Crystal record: Ti2MnCdC (P4/mmm)

Ti2MnCdC was built from Sc2MnAuC (P4/mmm) by replacing Au by Cd, then replacing Sc by Ti.

We optimised the atoms and lattice with plane-wave r2SCAN in our DFT code, keeping the symmetry. We then ran the hybrid HSE06 (our DFT code) on the result.

Computing times, on virtual CPUs of a shared AMD EPYC server
Method | k-points | One run
r2SCAN (our DFT code) | 6×6×6 | 45 s on 1 CPU
r2SCAN (VASP) | 6×6×6 | not given
r2SCAN (our DFT code, second run) | 6×6×6 | 36 s on 1 CPU
HSE06 (our DFT code) | 6×6×6 | 92 s on 6 CPUs
HSE12s (our DFT code) | 6×6×6 | 67 s on 6 CPUs
PBEsol+DMFT (w2dynamics) | 12×12×12 | not given
One run is the wall time to compute the 10-atom cell from scratch, at fixed geometry with those k-points, plus any analysis of its bands, orbitals and charges, which differs between methods. DMFT's k-points and times are for primitive cells, which can have fewer atoms, and one run covers its bands and all the iterations of its loop.

A machine-learned potential finds that this structure, once disturbed, distorts and gains at least 9 meV per atom. The properties listed below are for a state with no moment on Mn. The formation energy's elemental references include diamond-cubic C and antiferromagnetic fcc Mn. HSE06 tends to make a metal's bands too wide and its moments too large, so a GGA is often nearer to measurement. The density of states is a broadened average over interpolated bands, and can be 20% or more from the value at the Fermi level itself. A review of the runs doubts the formation energy, density of states and volume per atom from HSE06 (our DFT code), HSE12s (our DFT code), r2SCAN (our DFT code), r2SCAN (our DFT code, second run) and GAM (VASP), as a missing or small moment may come from starting with too little spin, or none.

The crystal is tetragonal (P4/mmm). Its 10-atom cell in JSON:
{"lattice_angstrom": [[-4.2912, 0.0, -3.7199], [0.0, -4.2912, 3.7199], [0.0, 4.2912, 3.7199]], "species": ["C", "C", "Ti", "Ti", "Ti", "Ti", "Mn", "Mn", "Cd", "Cd"], "fractional": [[0.0, 0.25, 0.25], [0.0, 0.75, 0.75], [0.0, 0.0, 0.5], [0.5, 0.0, 0.0], [0.0, 0.5, 0.0], [0.5, 0.5, 0.5], [0.0, 0.0, 0.0], [0.0, 0.5, 0.5], [0.5, 0.5, 0.0], [0.5, 0.0, 0.5]]}

Formation energy (eV/atom): r2SCAN gives −0.267
Volume per atom (Å³): r2SCAN gives 13.70
Density of states within 0.4 eV of E_F (states/eV per atom): r2SCAN gives 0.70, HSE06 gives 0.50

It has no band gap in r2SCAN, and the states at the Fermi level are mainly Ti d and Mn d. It has none in HSE06 or HSE12s either. GAM in the program VASP disagrees on the formation energy, giving 0.125 eV/atom. Dynamical mean-field theory (PBEsol+DMFT in w2dynamics; U = 6 eV and J = 0.76 eV on Mn d; U = 3.7 eV and J = 0.57 eV on Ti d) describes the paramagnet at 600 K. Such results depend on U and J. The paramagnet is a Fermi liquid. It has a mass enhancement of 1.4 and no large unscreened d moment.

At 0 K, PBEsol in our DFT code finds it unstable, with imaginary vibration at the zone centre (down to 59i cm⁻¹).